Relaxed structures: MoB

In MoB, every B atom was replaced by C, Al or P. Each began in the structure of MoB, and the atoms and the lattice relaxed within its symmetry.

MoB (Cmcm), relaxed in optB88-vdW (VASP):
{"group": "Cmcm", "cell": {"a": 3.168, "b": 8.545, "c": 3.085}, "sites": [["B", "4c", 0, 0.441, 0.75], ["Mo", "4c", 0, 0.145, 0.75]]}

MoB (Cmcm), relaxed in r2SCAN-L (VASP):
{"group": "Cmcm", "cell": {"a": 3.161, "b": 8.518, "c": 3.085}, "sites": [["B", "4c", 0, 0.4406, 0.75], ["Mo", "4c", 0, 0.1446, 0.75]]}

MoB (Cmcm), relaxed in HISS (our DFT code):
{"group": "Cmcm", "cell": {"a": 3.118, "b": 8.396, "c": 3.068}, "sites": [["B", "4c", 0, 0.4397, 0.75], ["Mo", "4c", 0, 0.1445, 0.75]]}

MoC (Cmcm), relaxed in PBEsol (our DFT code):
{"group": "Cmcm", "cell": {"a": 3.011, "b": 9.67, "c": 2.972}, "sites": [["C", "4c", 0, 0.3687, 0.75], ["Mo", "4c", 0, 0.1469, 0.75]]}

MoC (Cmcm), relaxed in optB88-vdW (VASP):
{"group": "Cmcm", "cell": {"a": 3.038, "b": 9.888, "c": 2.998}, "sites": [["C", "4c", 0, 0.3666, 0.75], ["Mo", "4c", 0, 0.1479, 0.75]]}

MoC (Cmcm), relaxed in r2SCAN+SOC (our DFT code):
{"group": "Cmcm", "cell": {"a": 3.025, "b": 9.971, "c": 2.985}, "sites": [["C", "4c", 0, 0.3651, 0.75], ["Mo", "4c", 0, 0.1499, 0.75]]}

MoC (Cmcm), relaxed in r2SCAN-L (VASP):
{"group": "Cmcm", "cell": {"a": 3.035, "b": 9.969, "c": 2.996}, "sites": [["C", "4c", 0, 0.3658, 0.75], ["Mo", "4c", 0, 0.1491, 0.75]]}

MoC (Cmcm), relaxed in HSE06 (our DFT code):
{"group": "Cmcm", "cell": {"a": 3.002, "b": 9.842, "c": 2.966}, "sites": [["C", "4c", 0, 0.3664, 0.75], ["Mo", "4c", 0, 0.1495, 0.75]]}

MoC (Cmcm), relaxed in HISS (our DFT code):
{"group": "Cmcm", "cell": {"a": 2.988, "b": 9.867, "c": 2.953}, "sites": [["C", "4c", 0, 0.3663, 0.75], ["Mo", "4c", 0, 0.1506, 0.75]]}

MoAl (Cmcm), unstable to distortion according to a learned potential, relaxed in optB88-vdW (VASP):
{"group": "Cmcm", "cell": {"a": 2.748, "b": 10.098, "c": 4.411}, "sites": [["Al", "4c", 0, 0.43, 0.25], ["Mo", "4c", 0, 0.1713, 0.25]]}

MoAl (Cmcm), unstable to distortion according to a learned potential, relaxed in r2SCAN+SOC (our DFT code):
{"group": "Cmcm", "cell": {"a": 2.73, "b": 10.068, "c": 4.398}, "sites": [["Al", "4c", 0, 0.4308, 0.25], ["Mo", "4c", 0, 0.1722, 0.25]]}

MoAl (Cmcm), unstable to distortion according to a learned potential, relaxed in r2SCAN-L (VASP):
{"group": "Cmcm", "cell": {"a": 2.74, "b": 10.064, "c": 4.391}, "sites": [["Al", "4c", 0, 0.4308, 0.25], ["Mo", "4c", 0, 0.1715, 0.25]]}

MoAl (Cmcm), unstable to distortion according to a learned potential, relaxed in HSE06 (our DFT code):
{"group": "Cmcm", "cell": {"a": 2.715, "b": 9.994, "c": 4.409}, "sites": [["Al", "4c", 0, 0.4305, 0.25], ["Mo", "4c", 0, 0.1722, 0.25]]}

MoAl (Cmcm), unstable to distortion according to a learned potential, relaxed in HISS (our DFT code):
{"group": "Cmcm", "cell": {"a": 2.703, "b": 9.945, "c": 4.412}, "sites": [["Al", "4c", 0, 0.4309, 0.25], ["Mo", "4c", 0, 0.1729, 0.25]]}

MoP (Cmcm), relaxed in PBEsol (our DFT code):
{"group": "Cmcm", "cell": {"a": 3.105, "b": 8.515, "c": 4.14}, "sites": [["Mo", "4c", 0, 0.1276, 0.25], ["P", "4c", 0, 0.4072, 0.25]]}

MoP (Cmcm), relaxed in optB88-vdW (VASP):
{"group": "Cmcm", "cell": {"a": 3.151, "b": 8.603, "c": 4.236}, "sites": [["Mo", "4c", 0, 0.1234, 0.25], ["P", "4c", 0, 0.4038, 0.25]]}

MoP (Cmcm), relaxed in r2SCAN+SOC (our DFT code):
{"group": "Cmcm", "cell": {"a": 3.148, "b": 8.493, "c": 4.189}, "sites": [["Mo", "4c", 0, 0.1251, 0.25], ["P", "4c", 0, 0.4069, 0.25]]}

MoP (Cmcm), relaxed in r2SCAN-L (VASP):
{"group": "Cmcm", "cell": {"a": 3.146, "b": 8.592, "c": 4.219}, "sites": [["Mo", "4c", 0, 0.121, 0.25], ["P", "4c", 0, 0.4023, 0.25]]}

MoP (Cmcm), relaxed in HSE06 (our DFT code):
{"group": "Cmcm", "cell": {"a": 3.123, "b": 8.409, "c": 4.165}, "sites": [["Mo", "4c", 0, 0.1284, 0.25], ["P", "4c", 0, 0.4098, 0.25]]}

MoP (Cmcm), relaxed in HISS (our DFT code):
{"group": "Cmcm", "cell": {"a": 3.124, "b": 8.327, "c": 4.151}, "sites": [["Mo", "4c", 0, 0.129, 0.25], ["P", "4c", 0, 0.4115, 0.25]]}

MoP (Cmcm), relaxed in LDA (CP2K):
{"group": "Cmcm", "cell": {"a": 3.093, "b": 8.482, "c": 4.13}, "sites": [["Mo", "4c", 0, 0.1268, 0.25], ["P", "4c", 0, 0.4062, 0.25]]}

MoC (Cmcm), held on the lattice of MoB, relaxed in PBEsol (our DFT code):
{"group": "Cmcm", "cell": {"a": 3.133, "b": 8.458, "c": 3.069}, "sites": [["C", "4c", 0, 0.376, 0.75], ["Mo", "4c", 0, 0.1354, 0.75]]}

MoC (Cmcm), held on the lattice of MoB, relaxed in optB88-vdW (VASP):
{"group": "Cmcm", "cell": {"a": 3.169, "b": 8.544, "c": 3.085}, "sites": [["C", "4c", 0, 0.3736, 0.75], ["Mo", "4c", 0, 0.1351, 0.75]]}

MoC (Cmcm), held on the lattice of MoB, relaxed in r2SCAN+SOC (our DFT code):
{"group": "Cmcm", "cell": {"a": 3.148, "b": 8.493, "c": 3.082}, "sites": [["C", "4c", 0, 0.373, 0.75], ["Mo", "4c", 0, 0.135, 0.75]]}

MoC (Cmcm), held on the lattice of MoB, relaxed in r2SCAN-L (VASP):
{"group": "Cmcm", "cell": {"a": 3.161, "b": 8.518, "c": 3.084}, "sites": [["C", "4c", 0, 0.3732, 0.75], ["Mo", "4c", 0, 0.1348, 0.75]]}

MoC (Cmcm), held on the lattice of MoB, relaxed in HSE06 (our DFT code):
{"group": "Cmcm", "cell": {"a": 3.127, "b": 8.441, "c": 3.076}, "sites": [["C", "4c", 0, 0.3742, 0.75], ["Mo", "4c", 0, 0.1356, 0.75]]}

MoC (Cmcm), held on the lattice of MoB, relaxed in HISS (our DFT code):
{"group": "Cmcm", "cell": {"a": 3.118, "b": 8.396, "c": 3.068}, "sites": [["C", "4c", 0, 0.3739, 0.75], ["Mo", "4c", 0, 0.1357, 0.75]]}
